Relaxed structures: Ba2IrO4

Films of Ba2IrO4 with (001) faces were cut to different thicknesses. Each has the bulk's composition, and bare surfaces. Indices refer to the conventional cell of the ordered crystal (I4/mmm). The in-plane lattice was held at the bulk's, and all atoms relaxed.

Ba2IrO4 (I4/mmm), relaxed in LDA (VASP):
{"group": "I4/mmm", "cell": {"a": 3.962, "c": 13.067}, "sites": [["Ba", "4e", 0, 0, 0.3543], ["Ir", "2a", 0, 0, 0], ["O", "4c", 0, 0.5, 0], ["O", "4e", 0, 0, 0.1563]]}

The (001) surface of Ba2IrO4 (I4/mmm), 6.5 Å film, relaxed in LDA (VASP):
7
Lattice="3.9618 0 0 0 3.9618 0 0 0 17.0833" pbc="T T F"
O 1.981 1.981 6.51
Ba 0 0 6.641
O 1.981 0 8.542
O 0 1.981 8.542
Ir 1.981 1.981 8.542
Ba 0 0 10.443
O 1.981 1.981 10.574

The (001) surface of Ba2IrO4 (I4/mmm), 13.1 Å film, relaxed in LDA (VASP):
14
Lattice="3.9618 0 0 0 3.9618 0 0 0 23.6164" pbc="T T F"
O 1.981 1.981 6.518
Ba 0 0 6.632
O 1.981 0 8.495
O 0 1.981 8.495
Ir 1.981 1.981 8.542
Ba 0 0 10.439
O 1.981 1.981 10.594
O 0 0 13.022
Ba 1.981 1.981 13.178
Ir 0 0 15.074
O 1.981 0 15.122
O 0 1.981 15.122
Ba 1.981 1.981 16.985
O 0 0 17.098

The (001) surface of Ba2IrO4 (I4/mmm), 19.6 Å film, relaxed in LDA (VASP):
21
Lattice="3.9618 0 0 0 3.9618 0 0 0 30.1494" pbc="T T F"
O 1.981 1.981 6.513
Ba 0 0 6.63
O 1.981 0 8.494
O 0 1.981 8.494
Ir 1.981 1.981 8.537
Ba 0 0 10.441
O 1.981 1.981 10.587
O 0 0 13.03
Ba 1.981 1.981 13.174
Ir 0 0 15.075
O 1.981 0 15.075
O 0 1.981 15.075
Ba 1.981 1.981 16.975
O 0 0 17.119
O 1.981 1.981 19.563
Ba 0 0 19.709
Ir 1.981 1.981 21.612
O 1.981 0 21.655
O 0 1.981 21.655
Ba 0 0 23.52
O 1.981 1.981 23.636
